Relaxed structures from a DFT study of Hf on B's site in BN (F-43m)

They can include metastable forms and reference structures, such as a clean host or a free molecule. Learned potentials proposed many of the starting structures, and made any amorphous part.

A periodic cell (B63HfN64, charge -3, net moment 2 μB), relaxed in DD-RSH-CAM:
128
Lattice="-7.2194 0 7.2194 0 7.2194 7.2194 -7.2194 7.2194 0" pbc="T T T"
B -1.806 3.609 1.808
B -3.611 5.41 1.809
B -5.385 7.247 1.865
B -7.197 9.047 1.864
N -2.71 2.7 2.708
N -4.517 4.506 2.709
N -6.319 6.319 2.721
N -8.117 8.118 2.724
B -3.612 3.604 3.613
B -5.422 5.413 3.616
B -1.809 5.408 3.615
B -7.222 7.219 3.619
B -9.021 9.012 3.618
B -5.409 9.03 3.621
B -7.215 10.827 3.611
N -4.518 2.699 4.517
N -6.32 4.51 4.513
N -2.712 4.505 4.515
N -8.123 6.313 4.515
N -4.516 6.313 4.512
N -9.927 8.118 4.513
N -6.315 8.123 4.515
N -8.124 9.922 4.514
B -5.419 3.612 5.422
B -7.222 5.41 5.415
B -3.618 5.411 5.423
B -9.026 7.217 5.415
B -5.415 7.22 5.415
B -1.878 7.252 5.375
B -10.824 9.015 5.422
B -7.219 9.021 5.415
B -3.623 9.032 5.41
B -9.025 10.82 5.424
B -7.192 12.561 5.384
N -6.332 2.712 6.326
N -8.127 4.514 6.317
N -4.516 4.509 6.317
N -9.924 6.311 6.317
N -6.319 6.315 6.317
N -2.726 6.319 6.316
N -11.72 8.107 6.327
N -8.122 8.119 6.318
N -4.518 8.123 6.313
N -9.927 9.921 6.317
N -6.314 9.921 6.314
N -8.12 11.708 6.317
Hf -7.123 0.13 7.084
B -7.228 3.615 7.229
B -9.028 5.409 7.223
B -5.414 5.407 7.223
B -10.822 7.212 7.227
B -7.22 7.218 7.222
B -3.62 7.22 7.224
B -9.028 9.022 7.223
B -5.415 9.021 7.221
B -1.871 9.055 7.2
B -10.821 10.838 7.226
B -7.219 10.82 7.223
B -9.034 12.615 7.248
B -5.386 12.568 7.199
B -12.579 9.069 7.275
N -8.123 2.709 8.121
N -9.93 4.509 8.125
N -6.319 4.512 8.125
N -11.731 6.315 8.122
N -8.123 6.314 8.122
N -4.518 6.313 8.122
N -9.925 8.119 8.126
N -6.32 8.118 8.121
N -2.728 8.118 8.116
N -8.124 9.92 8.123
N -4.516 9.921 8.123
N -11.686 9.969 8.125
N -9.95 11.709 8.117
N -6.318 11.709 8.119
N -8.263 13.374 8.262
N -13.317 8.338 8.371
B -7.223 5.407 9.029
B -9.029 7.216 9.029
B -5.415 7.218 9.028
B -10.817 9.031 9.036
B -7.221 9.021 9.028
B -3.619 9.011 9.024
B -12.625 10.842 9.037
B -9.027 10.833 9.026
B -5.422 10.819 9.026
B -10.827 12.63 9.026
B -7.243 12.621 9.029
B -9.017 14.419 9.019
N -8.127 4.51 9.927
N -9.929 6.311 9.926
N -6.319 6.311 9.925
N -8.127 8.119 9.924
N -4.516 8.117 9.928
N -9.925 9.932 9.922
N -6.32 9.92 9.928
N -11.727 11.734 9.923
N -8.12 11.711 9.946
N -9.946 13.536 9.946
N -11.692 8.122 9.964
N -13.536 9.967 9.967
B -10.834 7.225 10.828
B -7.226 7.212 10.831
B -9.038 9.03 10.813
B -5.418 9.016 10.83
B -10.828 10.834 10.828
B -7.228 10.842 10.819
B -12.629 12.62 10.818
B -9.025 12.631 10.827
B -10.818 14.43 10.822
N -8.127 6.314 11.733
N -9.972 8.123 11.682
N -6.331 8.108 11.733
N -11.731 9.929 11.729
N -8.13 9.974 11.681
N -13.536 11.691 11.687
N -9.926 11.734 11.725
N -11.69 13.528 11.69
B -7.281 9.088 12.571
B -12.627 10.82 12.63
B -9.039 10.845 12.63
B -10.816 12.618 12.632
B -12.579 14.38 12.59
N -8.397 8.359 13.301
N -13.323 13.267 13.327
N -9.974 9.975 13.537
N -11.688 11.69 13.538
B -10.831 10.831 14.434

A periodic cell (B63HfN64, charge -2, net moment 1 μB), relaxed in DD-RSH-CAM:
128
Lattice="-7.2194 0 7.2194 0 7.2194 7.2194 -7.2194 7.2194 0" pbc="T T T"
B -1.803 3.599 1.806
B -7.19 9.071 1.893
N -2.706 2.698 2.703
N -4.511 4.508 2.702
N -6.31 6.325 2.713
N -8.11 8.121 2.732
B -3.608 3.601 3.606
B -9.022 5.42 3.608
B -5.413 5.419 3.61
B -7.216 7.216 3.619
B -9.018 9.018 3.619
N -4.51 2.698 4.505
N -6.313 4.508 4.509
N -2.707 4.507 4.506
N -8.118 6.314 4.514
N -4.511 6.313 4.508
N -9.921 8.12 4.51
N -6.309 8.124 4.515
N -8.119 9.926 4.512
B -5.409 3.595 5.41
B -10.823 5.416 5.41
B -7.215 5.412 5.41
B -3.612 5.417 5.413
B -9.022 7.217 5.412
B -5.411 7.216 5.411
B -10.816 9.02 5.412
B -7.215 9.027 5.413
B -9.02 10.821 5.416
B -7.194 12.595 5.401
N -6.323 2.692 6.319
N -8.119 4.509 6.312
N -4.513 4.508 6.309
N -9.917 6.314 6.314
N -6.315 6.315 6.314
N -2.719 6.321 6.308
N -11.702 8.117 6.319
N -8.117 8.121 6.314
N -4.516 8.124 6.307
N -9.92 9.926 6.312
N -6.312 9.927 6.311
N -8.12 11.713 6.311
Hf -7.177 0.276 7.208
B -7.221 3.599 7.221
B -9.021 5.412 7.219
B -5.409 5.412 7.216
B -10.815 7.213 7.221
B -7.217 7.217 7.217
B -3.619 7.215 7.216
B -9.02 9.03 7.219
B -5.412 9.027 7.216
B -1.884 9.064 7.19
B -10.813 10.84 7.221
B -7.217 10.826 7.216
B -9.031 12.608 7.239
B -5.405 12.601 7.197
B -12.527 9.091 7.251
N -8.114 2.694 8.115
N -9.923 4.507 8.12
N -6.314 4.508 8.118
N -11.719 6.323 8.121
N -8.119 6.314 8.117
N -4.516 6.313 8.117
N -9.917 8.124 8.122
N -6.317 8.12 8.115
N -2.734 8.12 8.108
N -8.12 9.926 8.118
N -4.514 9.925 8.117
N -11.67 9.981 8.125
N -9.947 11.715 8.114
N -6.315 11.714 8.116
N -8.255 13.356 8.241
N -13.249 8.383 8.395
B -10.824 5.416 9.022
B -7.219 5.41 9.023
B -3.607 5.42 9.025
B -9.024 7.215 9.022
B -5.412 7.216 9.022
B -10.807 9.04 9.036
B -7.219 9.028 9.021
B -3.619 9.016 9.02
B -12.617 10.844 9.037
B -9.021 10.833 9.022
B -5.419 10.822 9.018
B -7.238 12.613 9.023
B -9.015 14.411 9.012
B -12.57 7.242 9.087
N -8.122 4.508 9.921
N -9.923 6.312 9.921
N -6.316 6.313 9.917
N -8.125 8.123 9.915
N -4.513 8.12 9.919
N -9.919 9.938 9.921
N -6.316 9.926 9.918
N -11.724 11.742 9.925
N -8.115 11.718 9.942
N -9.944 13.543 9.943
N -11.678 8.125 9.974
N -13.529 9.977 9.978
B -9.022 5.415 10.825
B -5.407 5.417 10.824
B -10.826 7.219 10.828
B -7.222 7.212 10.817
B -12.616 9.039 10.847
B -9.033 9.037 10.809
B -5.413 9.02 10.815
B -14.431 10.838 10.84
B -10.825 10.836 10.828
B -7.224 10.842 10.812
B -10.823 14.432 10.825
N -8.126 6.318 11.718
N -9.969 8.123 11.678
N -6.326 8.118 11.703
N -11.728 9.936 11.732
N -8.125 9.976 11.673
N -13.536 11.712 11.701
N -9.924 11.74 11.725
N -11.703 13.541 11.703
B -7.262 9.078 12.541
B -9.086 7.24 12.574
B -10.841 9.036 12.622
B -12.628 10.832 12.631
B -9.034 10.843 12.622
B -12.627 14.395 12.625
N -8.39 8.359 13.271
N -13.393 13.334 13.387
N -9.975 9.976 13.531
N -11.702 11.713 13.536
B -10.839 10.839 14.43

A periodic cell (B63HfN64, charge -1, net moment 2 μB), relaxed in DD-RSH-CAM:
128
Lattice="-7.2194 0 7.2194 0 7.2194 7.2194 -7.2194 7.2194 0" pbc="T T T"
B -1.809 3.605 1.809
B -3.614 5.41 1.809
B -5.378 7.246 1.875
B -7.192 9.061 1.875
N -2.712 2.7 2.709
N -4.518 4.507 2.709
N -6.319 6.322 2.723
N -8.117 8.119 2.722
B -3.615 3.604 3.614
B -9.024 5.415 3.608
B -5.421 5.415 3.618
B -1.809 5.41 3.614
B -7.221 7.217 3.618
B -3.612 7.222 3.612
B -9.024 9.017 3.618
B -5.407 9.032 3.625
B -7.216 10.827 3.612
N -4.52 2.698 4.518
N -6.32 4.508 4.516
N -2.713 4.506 4.515
N -8.124 6.314 4.516
N -4.517 6.313 4.514
N -9.93 8.117 4.516
N -6.316 8.123 4.516
N -8.125 9.922 4.514
B -5.419 3.604 5.419
B -7.223 5.412 5.417
B -3.619 5.413 5.42
B -9.026 7.215 5.416
B -5.416 7.218 5.415
B -1.876 7.246 5.377
B -10.832 9.019 5.419
B -7.221 9.022 5.415
B -3.624 9.031 5.408
B -9.025 10.819 5.42
B -5.408 10.815 5.408
B -7.193 12.562 5.377
N -6.335 2.7 6.333
N -8.126 4.512 6.318
N -4.519 4.508 6.317
N -9.925 6.312 6.318
N -6.32 6.315 6.318
N -2.725 6.319 6.316
N -11.736 8.104 6.333
N -8.123 8.118 6.318
N -4.518 8.122 6.313
N -9.929 9.92 6.317
N -6.316 9.92 6.313
N -8.12 11.712 6.316
Hf -7.082 0.145 7.091
B -7.23 3.608 7.23
B -9.028 5.41 7.225
B -5.416 5.412 7.222
B -10.829 7.209 7.23
B -7.222 7.216 7.221
B -3.618 7.217 7.221
B -9.026 9.022 7.223
B -5.416 9.022 7.22
B -1.876 9.059 7.191
B -10.818 10.839 7.229
B -7.221 10.82 7.221
B -3.611 10.828 7.215
B -9.034 12.623 7.245
B -5.381 12.563 7.192
B -12.569 9.087 7.293
N -8.123 2.704 8.121
N -9.93 4.509 8.126
N -6.32 4.512 8.124
N -11.735 6.316 8.121
N -8.124 6.313 8.122
N -4.519 6.314 8.121
N -9.926 8.118 8.125
N -6.321 8.117 8.121
N -2.726 8.119 8.115
N -8.124 9.919 8.121
N -4.517 9.921 8.122
N -11.683 9.974 8.13
N -9.945 11.713 8.117
N -6.319 11.712 8.115
N -8.258 13.397 8.249
N -13.31 8.348 8.387
B -7.225 5.41 9.027
B -3.61 5.414 9.023
B -9.028 7.213 9.027
B -5.417 7.215 9.025
B -10.812 9.031 9.038
B -7.223 9.021 9.025
B -3.618 9.016 9.024
B -12.626 10.846 9.038
B -9.024 10.829 9.023
B -5.422 10.82 9.024
B -7.245 12.626 9.029
B -9.03 14.412 9.029
N -8.128 4.509 9.927
N -9.929 6.31 9.926
N -6.32 6.311 9.923
N -8.127 8.118 9.923
N -4.518 8.118 9.927
N -9.924 9.932 9.923
N -6.32 9.92 9.927
N -11.726 11.734 9.923
N -8.12 11.714 9.941
N -9.944 13.538 9.941
N -11.687 8.122 9.969
N -13.536 9.971 9.969
B -7.23 7.208 10.829
B -9.038 9.03 10.813
B -5.419 9.018 10.832
B -10.827 10.831 10.828
B -7.228 10.84 10.818
B -12.628 12.621 10.813
B -10.818 14.429 10.818
N -8.125 6.314 11.732
N -9.969 8.122 11.686
N -6.334 8.104 11.733
N -11.73 9.928 11.729
N -8.133 9.972 11.684
N -13.536 11.689 11.686
N -9.925 11.734 11.724
N -11.687 13.526 11.685
B -7.295 9.082 12.572
B -9.039 10.845 12.628
B -10.813 12.62 12.629
B -12.578 14.363 12.575
N -8.388 8.339 13.315
N -13.323 13.27 13.318
N -9.97 9.97 13.535
N -11.689 11.689 13.535

A periodic cell (B63HfN64, charge +1), relaxed in HSE06:
128
Lattice="-7.2194 0 7.2194 0 7.2194 7.2194 -7.2194 7.2194 0" pbc="T T T"
B -3.61 3.609 0.001
Hf -7.219 7.219 0.029
B -3.616 1.808 1.809
B -5.411 3.603 1.809
B -1.81 3.614 1.809
B -3.605 5.41 1.809
N -2.708 2.706 2.704
N -4.513 4.511 2.705
N -6.322 6.32 2.705
N -8.117 8.116 2.705
B -3.612 0 3.611
B -5.411 1.808 3.603
B -1.81 1.808 3.614
B -7.218 3.608 3.61
B -3.61 3.609 3.609
B -0.002 3.61 3.611
B -9.03 5.408 3.626
B -5.411 5.409 3.614
B -1.81 5.409 3.603
B -7.22 7.218 3.619
B -3.609 7.217 3.611
B -5.41 9.029 3.626
N -4.512 2.707 4.509
N -6.316 4.512 4.511
N -2.708 4.51 4.509
N -8.123 6.316 4.512
N -4.514 6.314 4.511
N -9.926 8.123 4.511
N -6.317 8.121 4.512
N -8.125 9.924 4.511
B -3.604 1.809 5.409
B -9.029 3.622 5.41
B -5.41 3.614 5.41
B -1.81 3.603 5.41
B -10.816 5.41 5.41
B -7.218 5.415 5.416
B -3.616 5.409 5.409
B -9.023 7.22 5.416
B -5.417 7.216 5.416
B -7.222 9.021 5.416
B -3.624 9.027 5.41
B -5.411 10.815 5.41
N -6.319 2.709 6.318
N -8.122 4.513 6.314
N -4.514 4.512 6.312
N -9.925 6.316 6.314
N -6.318 6.316 6.315
N -2.712 6.318 6.316
N -11.728 8.12 6.317
N -8.122 8.12 6.315
N -4.515 8.121 6.314
N -9.926 9.924 6.312
N -6.317 9.924 6.315
N -8.12 11.727 6.317
B -7.218 3.619 7.218
B -3.61 3.609 7.217
B -9.023 5.416 7.221
B -5.417 5.415 7.217
B -10.819 7.22 7.218
B -7.22 7.218 7.219
B -3.62 7.217 7.218
B -9.023 9.022 7.217
B -5.417 9.021 7.221
B -12.571 9.087 7.239
B -7.221 10.818 7.218
B -9.089 12.569 7.238
N -8.118 2.709 8.116
N -9.926 4.512 8.121
N -6.316 4.513 8.12
N -11.729 6.32 8.116
N -8.122 6.316 8.119
N -4.515 6.315 8.12
N -9.925 8.122 8.12
N -6.318 8.12 8.119
N -2.71 8.117 8.116
N -8.123 9.923 8.12
N -4.514 9.925 8.121
N -11.697 9.96 8.122
N -9.962 11.696 8.123
N -6.322 11.728 8.116
N -13.337 8.319 8.311
N -8.323 13.336 8.311
B -5.409 3.624 9.03
B -7.221 5.415 9.022
B -3.626 5.408 9.03
B -9.023 7.217 9.022
B -5.417 7.22 9.022
B -10.814 9.029 9.03
B -7.218 9.021 9.022
B -9.03 10.812 9.03
B -12.569 7.241 9.087
B -14.416 9.089 9.086
B -7.243 12.568 9.086
B -9.09 14.415 9.086
N -8.124 4.512 9.923
N -9.926 6.314 9.923
N -6.317 6.316 9.922
N -8.123 8.121 9.922
N -4.513 8.123 9.923
N -9.927 9.925 9.926
N -6.315 9.925 9.923
N -11.732 11.731 9.926
N -11.697 8.123 9.96
N -13.535 9.961 9.959
N -8.125 11.696 9.959
N -9.962 13.533 9.959
B -5.411 5.41 10.816
B -7.22 7.218 10.818
B -9.029 9.028 10.816
B -10.83 10.828 10.83
N -8.121 6.317 11.723
N -9.958 8.122 11.699
N -6.319 8.12 11.724
N -11.732 9.926 11.731
N -8.123 9.956 11.699
N -13.536 11.7 11.699
N -9.928 11.73 11.731
N -11.702 13.534 11.699
B -9.082 7.237 12.573
B -7.239 9.081 12.573
B -14.42 12.576 12.573
B -12.577 14.42 12.574
N -8.302 8.299 13.347
N -13.357 13.357 13.347
N -9.957 9.956 13.533
N -11.702 11.7 13.533
B -9.084 9.082 14.416
B -12.576 12.574 14.416

A periodic cell (B63HfN64, charge -1), relaxed in HSE06:
128
Lattice="-7.2194 0 7.2194 0 7.2194 7.2194 -7.2194 7.2194 0" pbc="T T T"
B -1.804 3.599 1.805
B -7.191 9.07 1.898
N -2.706 2.698 2.703
N -4.509 4.508 2.702
N -6.31 6.326 2.706
N -8.11 8.12 2.733
B -3.607 3.602 3.606
B -9.023 5.42 3.609
B -5.411 5.413 3.607
B -7.217 7.219 3.619
B -9.021 9.016 3.621
N -4.509 2.698 4.506
N -6.311 4.509 4.509
N -2.706 4.507 4.506
N -8.116 6.314 4.514
N -4.511 6.312 4.509
N -9.921 8.12 4.511
N -6.309 8.123 4.515
N -8.119 9.926 4.513
B -5.408 3.599 5.409
B -10.825 5.419 5.409
B -7.216 5.41 5.412
B -3.608 5.411 5.411
B -9.021 7.219 5.413
B -5.412 7.217 5.412
B -10.814 9.017 5.411
B -7.215 9.025 5.414
B -9.02 10.823 5.414
B -7.195 12.591 5.4
N -6.32 2.689 6.319
N -8.119 4.506 6.313
N -4.512 4.508 6.309
N -9.918 6.315 6.316
N -6.315 6.313 6.313
N -2.71 6.322 6.307
N -11.702 8.118 6.32
N -8.117 8.121 6.315
N -4.516 8.123 6.308
N -9.919 9.926 6.312
N -6.312 9.927 6.311
N -8.12 11.713 6.31
Hf -7.206 0.293 7.224
B -7.218 3.599 7.218
B -9.021 5.41 7.218
B -5.411 5.41 7.216
B -10.815 7.218 7.218
B -7.217 7.218 7.217
B -3.618 7.216 7.216
B -9.019 9.026 7.219
B -5.413 9.024 7.216
B -12.532 9.076 7.248
B -1.892 9.066 7.188
B -10.811 10.843 7.22
B -7.216 10.827 7.216
B -9.031 12.593 7.237
B -5.403 12.593 7.195
N -8.112 2.689 8.112
N -9.923 4.508 8.119
N -6.313 4.506 8.118
N -11.723 6.324 8.121
N -8.118 6.313 8.116
N -4.516 6.313 8.115
N -9.917 8.123 8.123
N -6.317 8.12 8.115
N -2.734 8.119 8.108
N -8.12 9.926 8.118
N -4.514 9.925 8.117
N -11.67 9.977 8.124
N -9.947 11.718 8.116
N -6.313 11.714 8.117
N -8.242 13.346 8.236
N -13.254 8.373 8.39
B -10.825 5.412 9.022
B -7.218 5.409 9.022
B -3.609 5.42 9.026
B -9.021 7.217 9.021
B -5.412 7.218 9.021
B -10.804 9.038 9.033
B -7.218 9.024 9.02
B -3.619 9.015 9.021
B -12.616 10.847 9.035
B -9.02 10.836 9.021
B -5.415 10.823 9.02
B -7.237 12.595 9.029
B -9.007 14.416 9.008
B -12.557 7.249 9.093
N -8.122 4.508 9.92
N -9.923 6.312 9.92
N -6.317 6.313 9.917
N -8.124 8.123 9.915
N -4.512 8.12 9.919
N -9.92 9.94 9.921
N -6.314 9.925 9.918
N -11.725 11.742 9.926
N -8.116 11.718 9.944
N -9.943 13.543 9.942
N -11.677 8.128 9.973
N -13.528 9.976 9.978
B -9.023 5.411 10.824
B -5.408 5.419 10.825
B -10.825 7.22 10.827
B -7.218 7.216 10.816
B -12.619 9.037 10.849
B -9.031 9.037 10.806
B -5.411 9.016 10.815
B -14.433 10.841 10.841
B -10.826 10.841 10.828
B -7.22 10.843 10.812
B -10.825 14.435 10.826
N -8.125 6.32 11.72
N -9.971 8.127 11.679
N -6.323 8.118 11.701
N -11.73 9.938 11.731
N -8.124 9.976 11.673
N -13.534 11.716 11.703
N -9.926 11.742 11.725
N -11.709 13.542 11.708
B -7.25 9.072 12.537
B -9.09 7.246 12.561
B -10.846 9.036 12.622
B -12.63 10.835 12.631
B -9.032 10.847 12.619
B -12.639 14.409 12.637
N -8.383 8.36 13.262
N -13.414 13.345 13.408
N -9.975 9.975 13.528
N -11.705 11.717 13.534
B -10.84 10.841 14.432

A periodic cell (B63HfN64, charge -3, atomic moments summing to 1.1 μB), relaxed in HSE06:
128
Lattice="-7.2194 0 7.2194 0 7.2194 7.2194 -7.2194 7.2194 0" pbc="T T T"
B -1.806 3.609 1.808
B -3.611 5.409 1.809
B -5.384 7.243 1.863
B -7.201 9.044 1.86
N -2.71 2.7 2.709
N -4.517 4.506 2.709
N -6.318 6.318 2.722
N -8.117 8.118 2.726
B -3.612 3.604 3.613
B -5.422 5.412 3.616
B -1.809 5.408 3.615
B -7.222 7.219 3.619
B -3.615 7.223 3.609
B -9.021 9.012 3.619
B -5.409 9.03 3.62
B -7.216 10.827 3.611
N -4.518 2.698 4.517
N -6.319 4.509 4.514
N -2.713 4.505 4.515
N -8.123 6.314 4.515
N -4.516 6.313 4.513
N -9.927 8.118 4.514
N -6.314 8.123 4.515
N -8.124 9.922 4.514
B -5.418 3.61 5.422
B -7.222 5.409 5.415
B -3.618 5.41 5.423
B -9.026 7.218 5.415
B -5.414 7.22 5.415
B -1.875 7.248 5.375
B -10.824 9.015 5.422
B -7.219 9.022 5.415
B -3.623 9.031 5.41
B -9.025 10.82 5.423
B -7.196 12.564 5.386
N -6.332 2.711 6.325
N -8.127 4.514 6.317
N -4.517 4.509 6.316
N -9.923 6.311 6.318
N -6.319 6.315 6.317
N -2.726 6.319 6.316
N -11.72 8.107 6.327
N -8.122 8.119 6.318
N -4.518 8.123 6.313
N -9.928 9.921 6.317
N -6.314 9.922 6.314
N -8.121 11.707 6.317
Hf -7.128 0.135 7.084
B -7.228 3.614 7.229
B -9.028 5.408 7.223
B -5.414 5.407 7.223
B -10.822 7.212 7.227
B -7.22 7.218 7.222
B -3.62 7.22 7.224
B -9.028 9.022 7.223
B -5.415 9.021 7.221
B -1.867 9.053 7.205
B -10.821 10.838 7.225
B -7.219 10.82 7.223
B -9.032 12.616 7.245
B -5.388 12.571 7.203
B -12.58 9.066 7.27
N -8.123 2.709 8.121
N -9.929 4.509 8.126
N -6.319 4.512 8.125
N -11.73 6.314 8.123
N -8.123 6.314 8.122
N -4.519 6.314 8.122
N -9.924 8.119 8.126
N -6.32 8.118 8.121
N -2.729 8.118 8.116
N -8.124 9.92 8.123
N -4.516 9.921 8.123
N -11.687 9.968 8.126
N -9.949 11.71 8.117
N -6.317 11.708 8.12
N -8.259 13.376 8.258
N -13.317 8.335 8.369
B -7.223 5.407 9.029
B -9.029 7.215 9.029
B -5.414 7.218 9.028
B -10.817 9.031 9.035
B -7.221 9.021 9.028
B -3.619 9.011 9.025
B -12.625 10.842 9.036
B -9.026 10.833 9.025
B -5.422 10.819 9.027
B -10.828 12.631 9.025
B -7.24 12.622 9.028
B -9.013 14.423 9.016
N -8.127 4.51 9.928
N -9.928 6.311 9.927
N -6.32 6.312 9.925
N -8.127 8.118 9.924
N -4.516 8.117 9.928
N -9.925 9.933 9.921
N -6.32 9.92 9.928
N -11.727 11.735 9.923
N -8.12 11.712 9.945
N -9.944 13.537 9.944
N -11.693 8.122 9.964
N -13.536 9.966 9.966
B -7.226 7.212 10.831
B -9.037 9.03 10.814
B -5.418 9.015 10.831
B -10.828 10.834 10.828
B -7.227 10.842 10.82
B -12.629 12.621 10.818
B -9.025 12.632 10.827
B -10.818 14.431 10.822
N -8.127 6.314 11.733
N -9.972 8.124 11.683
N -6.331 8.108 11.732
N -11.731 9.929 11.729
N -8.131 9.973 11.682
N -13.536 11.692 11.688
N -9.926 11.735 11.725
N -11.693 13.529 11.692
B -7.276 9.086 12.572
B -12.627 10.822 12.631
B -9.039 10.845 12.63
B -10.817 12.62 12.632
B -12.583 14.384 12.594
N -8.396 8.357 13.301
N -13.328 13.271 13.333
N -9.973 9.974 13.536
N -11.689 11.692 13.538
B -10.831 10.831 14.436

A periodic cell (B63HfN64, charge -2, atomic moments summing to 0.4 μB), relaxed in HSE06:
128
Lattice="-7.2194 0 7.2194 0 7.2194 7.2194 -7.2194 7.2194 0" pbc="T T T"
B -1.803 3.598 1.805
B -7.192 9.07 1.89
N -2.706 2.697 2.703
N -4.511 4.508 2.702
N -6.31 6.324 2.713
N -8.11 8.121 2.73
B -3.608 3.601 3.606
B -9.021 5.421 3.607
B -5.413 5.417 3.61
B -7.216 7.216 3.619
B -9.018 9.017 3.618
N -4.511 2.697 4.505
N -6.313 4.507 4.51
N -2.708 4.506 4.506
N -8.117 6.314 4.514
N -4.511 6.312 4.508
N -9.921 8.12 4.51
N -6.309 8.124 4.515
N -8.119 9.925 4.512
B -5.41 3.594 5.411
B -10.824 5.417 5.41
B -7.215 5.412 5.41
B -3.612 5.415 5.413
B -9.021 7.217 5.411
B -5.41 7.215 5.41
B -10.817 9.02 5.412
B -7.215 9.027 5.413
B -9.02 10.821 5.415
B -7.198 12.597 5.401
N -6.323 2.691 6.319
N -8.119 4.509 6.312
N -4.513 4.507 6.309
N -9.917 6.314 6.314
N -6.315 6.315 6.313
N -2.72 6.321 6.307
N -11.703 8.117 6.32
N -8.117 8.121 6.314
N -4.516 8.124 6.307
N -9.92 9.925 6.312
N -6.312 9.927 6.311
N -8.121 11.713 6.31
Hf -7.174 0.278 7.207
B -7.221 3.598 7.221
B -9.021 5.411 7.22
B -5.409 5.412 7.216
B -10.815 7.214 7.221
B -7.217 7.217 7.217
B -3.619 7.215 7.216
B -9.02 9.03 7.219
B -5.412 9.027 7.216
B -12.529 9.09 7.249
B -1.881 9.063 7.192
B -10.812 10.84 7.219
B -7.217 10.826 7.216
B -9.03 12.61 7.235
B -5.406 12.603 7.201
N -8.114 2.693 8.116
N -9.923 4.507 8.12
N -6.314 4.508 8.118
N -11.719 6.323 8.122
N -8.119 6.314 8.117
N -4.516 6.313 8.116
N -9.917 8.124 8.122
N -6.317 8.12 8.115
N -2.733 8.12 8.108
N -8.12 9.926 8.118
N -4.514 9.925 8.117
N -11.671 9.98 8.126
N -9.945 11.716 8.114
N -6.315 11.714 8.117
N -8.249 13.361 8.235
N -13.25 8.382 8.394
B -10.824 5.415 9.022
B -7.219 5.41 9.023
B -3.607 5.421 9.024
B -9.025 7.215 9.022
B -5.412 7.216 9.022
B -10.807 9.04 9.036
B -7.219 9.027 9.02
B -3.619 9.016 9.02
B -12.617 10.844 9.037
B -9.021 10.834 9.021
B -5.418 10.822 9.019
B -7.235 12.616 9.021
B -9.012 14.414 9.01
B -12.572 7.239 9.085
N -8.122 4.508 9.92
N -9.923 6.312 9.921
N -6.317 6.313 9.917
N -8.125 8.123 9.915
N -4.513 8.12 9.919
N -9.919 9.939 9.921
N -6.316 9.926 9.918
N -11.724 11.742 9.925
N -8.115 11.72 9.941
N -9.942 13.543 9.942
N -11.678 8.126 9.973
N -13.528 9.976 9.978
B -9.023 5.414 10.825
B -5.408 5.418 10.824
B -10.826 7.217 10.828
B -7.222 7.211 10.817
B -12.616 9.038 10.846
B -9.032 9.037 10.81
B -5.413 9.02 10.816
B -14.432 10.838 10.84
B -10.825 10.837 10.828
B -7.223 10.842 10.812
B -10.823 14.433 10.824
N -8.126 6.317 11.718
N -9.968 8.123 11.679
N -6.327 8.118 11.704
N -11.728 9.937 11.732
N -8.125 9.976 11.674
N -13.536 11.713 11.702
N -9.925 11.74 11.725
N -11.705 13.541 11.704
B -7.26 9.076 12.543
B -9.085 7.237 12.575
B -10.84 9.036 12.622
B -12.629 10.833 12.632
B -9.033 10.843 12.622
B -12.63 14.398 12.627
N -8.388 8.357 13.273
N -13.397 13.338 13.391
N -9.974 9.976 13.531
N -11.703 11.714 13.536
B -10.839 10.84 14.432
